Relaxed structures from a DFT study of Na on Y's site in Y3Al5O12 (Ia-3d)

They can include metastable forms and reference structures, such as a clean host or a free molecule. Learned potentials proposed many of the starting structures, and made any amorphous part.

A periodic cell (Al20NaO48Y11, net moment 2 μB), relaxed in DD-RSH-CAM:
80
Lattice="6.0052 6.0052 -6.0052 6.0052 6.0052 6.0052 6.0052 -6.0052 -6.0052" pbc="T T T"
O 11.494 0.622 -10.26
Al 9.02 2.991 -8.994
Al 10.472 -0.064 -8.887
O 13.204 2.529 -8.668
O 9.369 1.195 -8.391
Al 12.006 3.021 -7.513
O 8.417 3.354 -7.225
O 7.795 -0.37 -6.609
O 6.564 -4.196 -6.359
O 11.42 1.802 -6.384
O 12.598 4.217 -6.356
Al 9.012 -1.506 -6.022
Y 9.016 1.495 -6.018
Al 8.988 4.505 -6.013
Y 15.021 4.498 -6.015
O 6.599 1.785 -5.657
O 7.759 5.648 -5.532
O 10.222 -0.369 -5.43
O 13.82 6.364 -5.427
O 8.411 -2.614 -4.801
O 14.429 2.653 -4.793
O 9.576 3.361 -4.798
Y 6.06 -2.898 -4.5
Al 6.028 2.996 -4.506
Y 12.005 2.995 -4.514
O 6.372 -0.593 -4.221
O 12.359 0.612 -4.215
O 11.661 5.436 -4.221
O 8.663 1.148 -3.614
O 15.367 4.788 -3.574
O 9.388 7.239 -3.634
O 4.799 2.426 -3.371
O 7.255 3.48 -3.362
O 13.225 8.407 -3.373
Y 10.51 -0.066 -3.071
Al 10.548 6.125 -3.068
Y 4.508 0.024 -2.979
Al 7.509 -0.028 -2.997
Al 8.96 2.888 -3.041
Al 2.999 2.99 -2.999
Y 13.516 5.998 -3.013
Al 8.984 8.977 -2.993
Na 7.508 6.09 -2.918
O 4.783 -2.392 -2.642
O 10.768 2.453 -2.647
O 13.206 3.583 -2.647
O 8.661 -1.211 -2.394
O 2.634 1.203 -2.428
O 9.526 4.753 -2.385
O 6.378 0.576 -1.801
O 5.629 5.375 -1.77
O 11.654 6.622 -1.812
Y 6.025 3.049 -1.517
Al 11.993 3.006 -1.507
Y 12.004 8.996 -1.508
O 8.452 2.652 -1.196
O 3.578 3.348 -1.213
O 9.601 8.631 -1.203
O 4.211 -0.366 -0.579
O 10.252 0.359 -0.554
O 7.817 6.346 -0.475
O 11.397 4.243 -0.402
Al 6.011 0.006 -0.015
Y 2.986 1.487 0.046
Al 9.027 1.498 0.001
Al 6.032 6.017 -0.033
Al 12.001 6.021 -0.015
Al 9.016 7.502 0.016
Y 8.957 4.509 0.102
O 5.432 1.792 0.345
O 6.604 4.209 0.387
O 11.445 10.218 0.357
O 10.233 6.368 0.61
O 9.625 2.602 1.238
Al 6.004 2.988 1.495
O 8.646 4.79 2.408
O 4.794 3.581 2.632
Al 7.507 6.014 2.972
O 6.353 5.396 4.148
Al 6.054 5.97 5.888

A periodic cell (Al20NaO48Y11, charge +2, net moment 2 μB), relaxed in DD-RSH-CAM:
80
Lattice="6.0052 6.0052 -6.0052 6.0052 6.0052 6.0052 6.0052 -6.0052 -6.0052" pbc="T T T"
O 11.608 0.612 -10.284
Al 10.466 0.051 -9.142
Al 9.046 -2.957 -9.04
O 13.249 2.523 -8.665
O 9.371 1.217 -8.454
Al 12.017 2.994 -7.516
O 8.453 3.328 -7.194
O 7.823 -0.354 -6.589
O 11.469 1.754 -6.388
O 12.554 4.213 -6.36
O 6.679 -4.304 -6.349
Al 9.029 -1.48 -5.989
Al 6.02 -0.009 -5.998
Y 9.035 1.468 -6.033
Y 14.938 4.513 -6.049
Al 11.973 5.976 -5.963
Al 9.1 4.356 -5.945
O 6.561 1.816 -5.683
O 10.254 -0.355 -5.415
O 13.752 6.396 -5.435
O 7.708 5.008 -4.982
O 8.451 -2.65 -4.816
O 14.47 2.65 -4.797
O 9.771 3.261 -4.774
Al 5.916 3.064 -4.653
Y 6.013 -3.047 -4.486
Y 12.086 2.961 -4.497
O 6.387 -0.556 -4.21
O 11.665 5.38 -4.198
O 12.381 0.594 -4.141
O 7.313 4.02 -3.999
O 9.51 7.226 -3.676
O 8.612 1.29 -3.569
O 15.359 4.813 -3.631
O 13.196 8.428 -3.359
O 4.924 2.515 -3.347
Y 4.504 -0.058 -3.065
Al 8.949 -2.877 -2.977
Y 10.51 0.037 -2.97
Al 7.484 0.058 -2.991
Al 9.205 3 -2.997
Al 10.553 5.875 -2.955
Y 13.512 6.015 -2.996
Na 7.507 6.166 -2.845
O 4.788 -2.414 -2.647
O 10.876 2.371 -2.585
O 13.272 3.576 -2.614
O 8.638 -1.135 -2.411
O 2.707 1.242 -2.425
O 9.413 4.732 -2.393
O 6.301 0.58 -1.764
O 5.504 5.335 -1.785
O 11.648 6.562 -1.789
Al 12.089 2.974 -1.466
Y 11.984 8.983 -1.536
Y 6.014 2.872 -1.423
O 8.334 2.662 -1.303
O 9.55 8.629 -1.251
O 3.652 3.408 -1.215
O 10.142 0.42 -0.635
O 4.085 -0.342 -0.49
O 7.77 6.351 -0.483
O 11.481 4.175 -0.343
Y 2.995 1.583 -0.133
Al 11.811 0.011 -0.006
Al 8.929 1.54 -0.031
Y 9.001 4.525 -0.047
Al 9.002 7.499 -0.012
Al 6.064 6.034 0.122
O 11.25 10.242 0.258
O 5.357 1.79 0.402
O 6.562 4.195 0.35
O 10.226 6.364 0.585
O 9.538 2.663 1.17
Al 5.985 3.021 1.519
O 8.627 4.801 2.444
O 4.76 3.594 2.645
Al 8.994 3.013 2.991
Al 7.53 6.02 3.058
O 6.401 5.442 4.29

A periodic cell (Al20NaO48Y11, charge +4), relaxed in DD-RSH-CAM:
80
Lattice="6.0052 6.0052 -6.0052 6.0052 6.0052 6.0052 6.0052 -6.0052 -6.0052" pbc="T T T"
O 11.674 0.542 -10.305
Al 10.497 -0.011 -9.184
Al 9.001 -2.98 -8.97
Al 9.062 2.943 -9.04
O 13.218 2.613 -8.63
O 9.425 1.177 -8.466
Al 11.983 3.017 -7.476
O 8.517 3.319 -7.236
O 7.832 -0.386 -6.655
O 6.617 -4.125 -6.354
O 11.469 1.755 -6.352
O 12.536 4.219 -6.318
Al 9.038 -1.497 -6.051
Al 6.099 -0.022 -6.075
Y 14.867 4.511 -6.054
Y 9.061 1.44 -6.042
Al 9.127 4.395 -6.014
Al 12.007 5.996 -5.955
O 6.704 1.724 -5.666
O 7.632 5.423 -5.674
O 10.254 -0.396 -5.43
O 13.788 6.397 -5.416
O 8.394 -2.577 -4.855
Al 5.227 2.264 -4.925
O 14.354 2.642 -4.745
O 9.601 3.293 -4.741
Y 6.021 -2.93 -4.478
Y 12.048 2.992 -4.466
O 6.32 -0.571 -4.22
O 11.622 5.45 -4.189
O 12.364 0.559 -4.133
O 9.337 7.303 -3.759
O 8.648 1.149 -3.588
O 15.368 4.763 -3.638
O 13.281 8.412 -3.405
O 4.838 2.366 -3.27
Al 8.964 -2.947 -3.152
O 8.508 4.543 -3.067
Al 10.56 6.304 -3.106
Y 10.528 -0.129 -2.976
Al 7.483 -0.043 -3.009
Al 9.195 2.698 -2.98
Y 13.534 5.99 -3.017
Y 4.5 -0.075 -2.868
Na 7.446 6.494 -2.797
O 4.777 -2.41 -2.625
O 10.868 2.398 -2.585
O 13.24 3.632 -2.611
O 8.658 -1.21 -2.438
O 2.658 1.22 -2.367
O 9.488 4.952 -2.323
O 6.387 0.564 -1.757
O 5.535 5.291 -1.81
O 11.643 6.7 -1.807
Al 12.037 3.096 -1.473
Y 12.279 9.067 -1.503
Y 6.001 2.854 -1.439
O 8.429 2.665 -1.288
O 9.132 8.501 -1.331
O 3.668 3.373 -1.215
O 10.196 0.357 -0.618
O 4.191 -0.361 -0.54
O 7.737 6.25 -0.466
O 11.361 4.303 -0.372
Al 11.916 0.249 -0.053
Y 2.999 1.545 -0.01
Al 8.991 1.501 -0.02
Y 8.948 4.474 0.128
Al 6.024 5.984 0.143
Al 8.786 7.469 0.085
O 10.869 9.624 0.075
O 5.402 1.782 0.379
O 6.577 4.162 0.367
O 10.289 6.731 0.632
O 9.614 2.626 1.178
Al 6.006 2.982 1.53
O 8.651 4.817 2.397
O 4.822 3.558 2.723
Al 7.533 6.03 3.051
O 6.426 5.434 4.322

A periodic cell (Al20NaO48Y11, charge +1, net moment 1 μB), relaxed in DD-RSH-CAM:
80
Lattice="6.0052 6.0052 -6.0052 6.0052 6.0052 6.0052 6.0052 -6.0052 -6.0052" pbc="T T T"
O 11.568 0.615 -10.3
Al 10.569 -0.017 -9.01
O 13.245 2.52 -8.662
O 9.4 1.207 -8.437
Al 12.016 3 -7.519
O 8.456 3.326 -7.197
O 7.822 -0.357 -6.592
O 6.671 -4.305 -6.36
O 11.446 1.764 -6.402
O 12.561 4.214 -6.361
Al 9.018 -1.489 -5.982
Al 6.025 -0.013 -5.997
Y 9.05 1.461 -6.045
Y 14.947 4.527 -6.04
Al 11.979 6.004 -5.981
Al 9.106 4.35 -5.947
O 6.559 1.816 -5.688
O 10.219 -0.364 -5.365
O 13.756 6.402 -5.438
O 7.719 4.999 -4.982
O 8.44 -2.663 -4.808
O 14.473 2.665 -4.796
O 9.779 3.256 -4.779
Al 5.917 3.063 -4.655
Y 5.994 -3.085 -4.481
Y 12.086 2.936 -4.51
O 6.391 -0.545 -4.21
O 12.37 0.597 -4.174
O 11.674 5.405 -4.21
O 7.335 3.991 -4.015
O 9.502 7.225 -3.661
O 8.612 1.295 -3.564
O 15.382 4.809 -3.603
O 4.91 2.519 -3.359
O 13.207 8.413 -3.353
Y 4.509 -0.042 -3.053
Al 8.944 -2.885 -2.974
Y 10.513 0.028 -3.009
Al 7.481 0.067 -2.982
Al 9.199 3.002 -2.993
Al 15.04 3.053 -3.032
Al 10.565 5.879 -2.96
Y 13.552 6.018 -3.008
Na 7.439 6.119 -2.787
O 4.79 -2.409 -2.649
O 10.874 2.37 -2.59
O 13.257 3.58 -2.627
O 8.638 -1.139 -2.417
O 2.692 1.236 -2.441
O 9.427 4.734 -2.398
O 6.298 0.579 -1.766
O 11.66 6.561 -1.789
O 5.588 5.319 -1.745
Al 12.083 2.978 -1.472
Y 11.991 8.986 -1.536
Y 5.952 3.059 -1.434
O 8.325 2.685 -1.305
O 3.59 3.37 -1.204
O 9.555 8.639 -1.243
O 10.128 0.428 -0.655
O 4.082 -0.344 -0.496
O 7.799 6.368 -0.455
O 11.485 4.169 -0.334
Y 2.983 1.566 -0.127
Al 11.786 0.022 -0.006
Al 8.921 1.553 -0.044
Y 8.989 4.535 -0.039
Al 6.03 5.995 -0.02
Al 9.016 7.51 -0.001
O 11.256 10.244 0.255
O 5.349 1.813 0.383
O 6.594 4.197 0.401
O 10.239 6.371 0.593
O 9.532 2.668 1.166
Al 5.995 3.003 1.521
O 8.635 4.797 2.447
O 4.762 3.568 2.646
Al 9.009 2.999 2.992
Al 7.518 6.017 3.025
O 6.394 5.442 4.274

A periodic cell (Al20NaO48Y11, charge +3, net moment 3 μB), relaxed in DD-RSH-CAM:
80
Lattice="6.0052 6.0052 -6.0052 6.0052 6.0052 6.0052 6.0052 -6.0052 -6.0052" pbc="T T T"
O 11.526 0.484 -10.341
Al 8.961 -3.005 -8.954
Al 9.082 2.941 -9.028
Al 10.511 -0.141 -8.922
O 13.202 2.587 -8.653
O 9.44 1.166 -8.43
Al 11.981 3.028 -7.49
O 8.5 3.341 -7.236
O 7.826 -0.384 -6.662
O 11.445 1.772 -6.385
O 6.585 -4.11 -6.341
O 12.556 4.222 -6.331
Al 9.02 -1.509 -6.052
Al 6.101 0.003 -6.087
Y 9.059 1.467 -6.038
Al 8.968 4.483 -5.966
Y 14.891 4.524 -6.044
Al 11.997 6.012 -5.974
O 6.717 1.738 -5.664
O 7.652 5.572 -5.577
O 10.233 -0.403 -5.433
O 13.81 6.396 -5.423
Al 5.245 2.271 -4.913
O 8.377 -2.57 -4.832
O 14.357 2.658 -4.743
O 9.554 3.316 -4.741
Y 6.042 -2.828 -4.489
Y 12.029 2.979 -4.496
O 6.322 -0.552 -4.216
O 12.354 0.58 -4.225
O 11.635 5.47 -4.196
O 9.355 7.316 -3.706
O 8.638 1.153 -3.591
O 15.365 4.743 -3.576
O 13.3 8.401 -3.411
O 4.817 2.368 -3.269
Al 8.962 -2.958 -3.139
Y 10.528 -0.146 -3.078
Al 10.57 6.294 -3.094
Al 7.479 -0.025 -2.991
Al 9.189 2.698 -2.979
O 8.537 4.53 -3.002
Y 13.542 5.996 -3.035
Y 4.48 -0.057 -2.817
Na 7.455 6.433 -2.747
O 4.785 -2.39 -2.64
O 10.865 2.379 -2.604
O 13.206 3.63 -2.626
O 8.653 -1.207 -2.434
O 2.614 1.197 -2.402
O 9.553 4.932 -2.294
O 6.378 0.572 -1.756
O 5.677 5.286 -1.799
O 11.662 6.716 -1.81
Al 12.014 3.092 -1.483
Y 12.281 9.072 -1.524
Y 5.918 2.987 -1.439
O 8.464 2.649 -1.269
O 9.146 8.522 -1.309
O 3.593 3.319 -1.198
O 10.265 0.336 -0.565
O 4.18 -0.376 -0.53
O 11.369 4.322 -0.38
O 7.796 6.254 -0.442
Al 12.073 0.172 -0.195
Y 2.947 1.477 0.049
Al 9.038 1.484 -0.016
Al 6.012 5.955 -0.018
Y 8.936 4.458 0.126
Al 8.814 7.478 0.105
O 10.886 9.62 0.072
O 5.397 1.789 0.371
O 6.602 4.156 0.394
O 10.322 6.748 0.636
O 9.666 2.6 1.195
Al 6.015 2.961 1.524
O 8.669 4.803 2.369
O 4.82 3.54 2.704
Al 7.513 6.017 2.954
O 6.365 5.41 4.164
